Relaxed structures: NiSi2

In NiSi2, every Si atom was replaced by Ti, Fe, Cu or Hf. Each began in the structure of NiSi2, and the atoms and the lattice relaxed within its symmetry.

NiHf2 (Fm-3m), unstable to distortion according to a learned potential, relaxed in PBEsol (Quantum ESPRESSO):
{"group": "Fm-3m", "cell": {"a": 6.129}, "sites": [["Hf", "8c", 0.25, 0.25, 0.25], ["Ni", "4a", 0, 0, 0]]}
